Relaxed structures: Ge8Se3Te5

Biaxial strain was applied to Ge8Se3Te5 in the (001) plane. Positive strain is tensile. Indices refer to the conventional cell of the ordered crystal (Cm). The atoms and the rest of the lattice relaxed, so that the only stress is the imposed one.

Ge8Se3Te5 (Cm), relaxed in PBEsol (GPAW):
{"group": "Cm", "cell": {"a": 7.228, "b": 4.073, "c": 26.591, "beta": 94.32}, "sites": [["Ge", "2a", 0.0083, 0.5, 0.5044], ["Ge", "2a", 0.1224, 0.5, 0.8669], ["Ge", "2a", 0.1304, 0, 0.3889], ["Ge", "2a", 0.2505, 0, 0.736], ["Ge", "2a", 0.2505, 0.5, 0.2582], ["Ge", "2a", 0.373, 0, 0.1277], ["Ge", "2a", 0.3819, 0.5, 0.6205], ["Ge", "2a", 0.4971, 0.5, 0.9974], ["Se", "2a", 0.026, 0.5, 0.676], ["Se", "2a", 0.1528, 0, 0.5595], ["Se", "2a", 0.2801, 0.5, 0.4432], ["Te", "2a", 0.0354, 0, 0.1901], ["Te", "2a", 0.1588, 0.5, 0.06], ["Te", "2a", 0.2827, 0, 0.93], ["Te", "2a", 0.4068, 0.5, 0.7995], ["Te", "2a", 0.4123, 0, 0.3206]]}

Ge8Se3Te5 (Cm), -1.5% biaxial strain in the (001) plane, relaxed in r2SCAN (VASP):
{"group": "Cm", "cell": {"a": 7.571, "b": 4.038, "c": 27.145, "beta": 92.07}, "sites": [["Ge", "2a", 0.0087, 0, 0.9991], ["Ge", "2a", 0.0126, 0.5, 0.5051], ["Ge", "2a", 0.1343, 0.5, 0.8691], ["Ge", "2a", 0.1358, 0, 0.3889], ["Ge", "2a", 0.2596, 0.5, 0.259], ["Ge", "2a", 0.262, 0, 0.7386], ["Ge", "2a", 0.3833, 0, 0.129], ["Ge", "2a", 0.3884, 0.5, 0.6219], ["Se", "2a", 0.0159, 0.5, 0.6747], ["Se", "2a", 0.14, 0, 0.5578], ["Se", "2a", 0.265, 0.5, 0.4411], ["Te", "2a", 0.0277, 0, 0.1887], ["Te", "2a", 0.1524, 0.5, 0.0589], ["Te", "2a", 0.2777, 0, 0.9291], ["Te", "2a", 0.4027, 0.5, 0.7991], ["Te", "2a", 0.403, 0, 0.3188]]}

Ge8Se3Te5 (Cm), -1.5% biaxial strain in the (001) plane, relaxed in PBEsol (GPAW):
{"group": "Cm", "cell": {"a": 7.12, "b": 4.012, "c": 27.177, "beta": 93.91}, "sites": [["Ge", "2a", 0.0006, 0.5, 0.5066], ["Ge", "2a", 0.1157, 0.5, 0.8697], ["Ge", "2a", 0.122, 0, 0.3909], ["Ge", "2a", 0.2415, 0.5, 0.2604], ["Ge", "2a", 0.2428, 0, 0.7389], ["Ge", "2a", 0.3644, 0, 0.13], ["Ge", "2a", 0.3754, 0.5, 0.6231], ["Ge", "2a", 0.4895, 0.5, 0.9999], ["Se", "2a", 0.038, 0.5, 0.6733], ["Se", "2a", 0.1626, 0, 0.5567], ["Se", "2a", 0.2878, 0.5, 0.4402], ["Te", "2a", 0.0405, 0, 0.1878], ["Te", "2a", 0.1655, 0.5, 0.0578], ["Te", "2a", 0.2907, 0, 0.9278], ["Te", "2a", 0.4155, 0.5, 0.7975], ["Te", "2a", 0.4165, 0, 0.3183]]}

Ge8Se3Te5 (Cm), +1.5% biaxial strain in the (001) plane, relaxed in r2SCAN (VASP):
{"group": "Cm", "cell": {"a": 7.801, "b": 4.161, "c": 26.47, "beta": 92.68}, "sites": [["Ge", "2a", 0.0131, 0, 0.998], ["Ge", "2a", 0.0155, 0.5, 0.5048], ["Ge", "2a", 0.1373, 0, 0.3888], ["Ge", "2a", 0.1391, 0.5, 0.8679], ["Ge", "2a", 0.262, 0.5, 0.2584], ["Ge", "2a", 0.2675, 0, 0.7374], ["Ge", "2a", 0.3869, 0, 0.1282], ["Ge", "2a", 0.3922, 0.5, 0.6212], ["Se", "2a", 0.0129, 0.5, 0.6752], ["Se", "2a", 0.1359, 0, 0.5587], ["Se", "2a", 0.2595, 0.5, 0.4423], ["Te", "2a", 0.0237, 0, 0.1896], ["Te", "2a", 0.1492, 0.5, 0.0596], ["Te", "2a", 0.2754, 0, 0.9295], ["Te", "2a", 0.398, 0, 0.3199], ["Te", "2a", 0.4007, 0.5, 0.7994]]}

Ge8Se3Te5 (Cm), +1.5% biaxial strain in the (001) plane, relaxed in PBEsol (GPAW):
{"group": "Cm", "cell": {"a": 7.336, "b": 4.134, "c": 26.289, "beta": 94.54}, "sites": [["Ge", "2a", 0.0107, 0.5, 0.5042], ["Ge", "2a", 0.1245, 0.5, 0.8665], ["Ge", "2a", 0.1327, 0, 0.3888], ["Ge", "2a", 0.2529, 0.5, 0.2579], ["Ge", "2a", 0.253, 0, 0.7356], ["Ge", "2a", 0.3755, 0, 0.1274], ["Ge", "2a", 0.3842, 0.5, 0.6202], ["Ge", "2a", 0.4994, 0.5, 0.997], ["Se", "2a", 0.0232, 0.5, 0.6763], ["Se", "2a", 0.1501, 0, 0.5599], ["Se", "2a", 0.2773, 0.5, 0.4436], ["Te", "2a", 0.0334, 0, 0.1905], ["Te", "2a", 0.1567, 0.5, 0.0603], ["Te", "2a", 0.2806, 0, 0.9302], ["Te", "2a", 0.4046, 0.5, 0.7998], ["Te", "2a", 0.4103, 0, 0.3209]]}

Ge8Se3Te5 (Cm), +3% biaxial strain in the (001) plane, relaxed in r2SCAN (VASP):
{"group": "Cm", "cell": {"a": 7.916, "b": 4.223, "c": 26.17, "beta": 92.86}, "sites": [["Ge", "2a", 0.0151, 0, 0.9977], ["Ge", "2a", 0.0167, 0.5, 0.505], ["Ge", "2a", 0.1375, 0, 0.3891], ["Ge", "2a", 0.1418, 0.5, 0.8676], ["Ge", "2a", 0.2626, 0.5, 0.2583], ["Ge", "2a", 0.2707, 0, 0.7369], ["Ge", "2a", 0.3884, 0, 0.128], ["Ge", "2a", 0.394, 0.5, 0.6211], ["Se", "2a", 0.0122, 0.5, 0.6751], ["Se", "2a", 0.1344, 0, 0.5589], ["Se", "2a", 0.2569, 0.5, 0.4426], ["Te", "2a", 0.0213, 0, 0.1898], ["Te", "2a", 0.1476, 0.5, 0.0597], ["Te", "2a", 0.2744, 0, 0.9296], ["Te", "2a", 0.395, 0, 0.3203], ["Te", "2a", 0.4004, 0.5, 0.7993]]}

Ge8Se3Te5 (Cm), +3% biaxial strain in the (001) plane, relaxed in PBEsol (GPAW):
{"group": "Cm", "cell": {"a": 7.445, "b": 4.195, "c": 25.999, "beta": 94.72}, "sites": [["Ge", "2a", 0.0015, 0, 0.9969], ["Ge", "2a", 0.0128, 0.5, 0.5041], ["Ge", "2a", 0.1265, 0.5, 0.8664], ["Ge", "2a", 0.1343, 0, 0.3888], ["Ge", "2a", 0.2547, 0.5, 0.2578], ["Ge", "2a", 0.2554, 0, 0.7353], ["Ge", "2a", 0.3776, 0, 0.1273], ["Ge", "2a", 0.3865, 0.5, 0.6201], ["Se", "2a", 0.021, 0.5, 0.6763], ["Se", "2a", 0.1477, 0, 0.56], ["Se", "2a", 0.2746, 0.5, 0.4438], ["Te", "2a", 0.0315, 0, 0.1906], ["Te", "2a", 0.1549, 0.5, 0.0605], ["Te", "2a", 0.2789, 0, 0.9303], ["Te", "2a", 0.4029, 0.5, 0.7998], ["Te", "2a", 0.4083, 0, 0.3211]]}

Ge8Se3Te5 (Cm), +3% biaxial strain in the (001) plane, other dimensions held, relaxed in r2SCAN (VASP):
{"group": "Cm", "cell": {"a": 7.917, "b": 4.223, "c": 26.79, "beta": 92.57}, "sites": [["Ge", "2a", 0.0162, 0, 0.9982], ["Ge", "2a", 0.0165, 0.5, 0.505], ["Ge", "2a", 0.1369, 0, 0.3886], ["Ge", "2a", 0.1437, 0.5, 0.8684], ["Ge", "2a", 0.2633, 0.5, 0.2584], ["Ge", "2a", 0.2726, 0, 0.738], ["Ge", "2a", 0.3893, 0, 0.1284], ["Ge", "2a", 0.3948, 0.5, 0.6216], ["Se", "2a", 0.0116, 0.5, 0.675], ["Se", "2a", 0.1326, 0, 0.5584], ["Se", "2a", 0.2543, 0.5, 0.4417], ["Te", "2a", 0.0208, 0, 0.1894], ["Te", "2a", 0.1471, 0.5, 0.0594], ["Te", "2a", 0.2745, 0, 0.9296], ["Te", "2a", 0.3938, 0, 0.3195], ["Te", "2a", 0.4011, 0.5, 0.7995]]}

Ge8Se3Te5 (Cm), +3% biaxial strain in the (001) plane, other dimensions held, relaxed in PBEsol (GPAW):
{"group": "Cm", "cell": {"a": 7.445, "b": 4.195, "c": 26.596, "beta": 94.45}, "sites": [["Ge", "2a", 0.0028, 0, 0.9973], ["Ge", "2a", 0.0133, 0.5, 0.5043], ["Ge", "2a", 0.1284, 0.5, 0.8671], ["Ge", "2a", 0.134, 0, 0.3884], ["Ge", "2a", 0.2548, 0.5, 0.2577], ["Ge", "2a", 0.258, 0, 0.7363], ["Ge", "2a", 0.3783, 0, 0.1275], ["Ge", "2a", 0.3881, 0.5, 0.6207], ["Se", "2a", 0.0208, 0.5, 0.6763], ["Se", "2a", 0.1464, 0, 0.5596], ["Se", "2a", 0.2721, 0.5, 0.4429], ["Te", "2a", 0.03, 0, 0.19], ["Te", "2a", 0.154, 0.5, 0.0601], ["Te", "2a", 0.2786, 0, 0.9302], ["Te", "2a", 0.4033, 0.5, 0.8001], ["Te", "2a", 0.4062, 0, 0.3203]]}
